Relaxed structures: NbRu3

Films of NbRu3 with (0001) faces were cut to different thicknesses. Each has the bulk's composition, and bare surfaces. The in-plane lattice was held at the bulk's, and all atoms relaxed.

The (0001) surface of NbRu3 (P63/mmc), 4.3 Å film, relaxed in r2SCAN:
8
Lattice="5.5479 0 0 -2.774 4.8046 0 0 0 15.1712" pbc="T T F"
Ru 0 1.588 6.565
Nb 2.774 1.602 6.642
Ru -1.399 4.011 6.565
Ru 1.399 4.011 6.565
Nb 0 3.203 8.529
Ru 1.375 0.794 8.606
Ru 4.173 0.794 8.606
Ru 2.774 3.216 8.606

The (0001) surface of NbRu3 (P63/mmc), 4.3 Å film, relaxed in PBEsol:
8
Lattice="5.5126 0 0 -2.7563 4.774 0 0 0 15.1712" pbc="T T F"
Ru 0 1.584 6.573
Nb 2.756 1.591 6.619
Ru -1.385 3.982 6.573
Ru 1.385 3.982 6.573
Ru 1.372 0.792 8.598
Ru 4.141 0.792 8.598
Nb 0 3.183 8.552
Ru 2.756 3.19 8.598

The (0001) surface of NbRu3 (P63/mmc), 6.5 Å film, relaxed in r2SCAN:
12
Lattice="5.5479 0 0 -2.774 4.8046 0 0 0 17.3423" pbc="T T F"
Ru 0 1.581 6.55
Ru -1.404 4.014 6.55
Ru 1.404 4.014 6.55
Nb 2.774 1.602 6.636
Ru 1.387 0.801 8.671
Ru 4.161 0.801 8.671
Nb 0 3.203 8.671
Ru 2.774 3.203 8.671
Nb 2.774 1.602 10.706
Ru 0 1.581 10.793
Ru -1.404 4.014 10.793
Ru 1.404 4.014 10.793

The (0001) surface of NbRu3 (P63/mmc), 6.5 Å film, relaxed in PBEsol:
12
Lattice="5.5126 0 0 -2.7563 4.774 0 0 0 17.3423" pbc="T T F"
Ru 0 1.573 6.559
Nb 2.756 1.591 6.626
Ru -1.394 3.988 6.559
Ru 1.394 3.988 6.559
Ru 1.378 0.795 8.671
Ru 4.135 0.795 8.671
Nb 0 3.183 8.671
Ru 2.756 3.183 8.671
Nb 2.756 1.591 10.717
Ru 0 1.573 10.783
Ru -1.394 3.988 10.783
Ru 1.394 3.988 10.783

The (0001) surface of NbRu3 (P63/mmc), 8.7 Å film, relaxed in r2SCAN:
16
Lattice="5.5479 0 0 -2.774 4.8046 0 0 0 19.5135" pbc="T T F"
Ru 0 1.587 6.532
Ru -1.399 4.011 6.532
Ru 1.399 4.011 6.532
Nb 2.774 1.602 6.657
Nb 0 3.203 8.543
Ru 1.388 0.801 8.652
Ru 4.16 0.801 8.652
Ru 2.774 3.202 8.652
Ru 0 1.603 10.862
Ru -1.386 4.003 10.862
Ru 1.386 4.003 10.862
Nb 2.774 1.602 10.971
Nb 0 3.203 12.856
Ru 1.375 0.794 12.981
Ru 4.173 0.794 12.981
Ru 2.774 3.217 12.981

The (0001) surface of NbRu3 (P63/mmc), 8.7 Å film, relaxed in PBEsol:
16
Lattice="5.5126 0 0 -2.7563 4.774 0 0 0 19.5135" pbc="T T F"
Ru 0 1.58 6.55
Ru -1.388 3.984 6.55
Ru 1.388 3.984 6.55
Nb 2.756 1.591 6.648
Nb 0 3.183 8.567
Ru 1.378 0.796 8.655
Ru 4.135 0.796 8.655
Ru 2.756 3.183 8.655
Ru 0 1.591 10.858
Nb 2.756 1.591 10.946
Ru -1.378 3.978 10.858
Ru 1.378 3.978 10.858
Nb 0 3.183 12.865
Ru 1.368 0.79 12.964
Ru 4.145 0.79 12.964
Ru 2.756 3.194 12.964
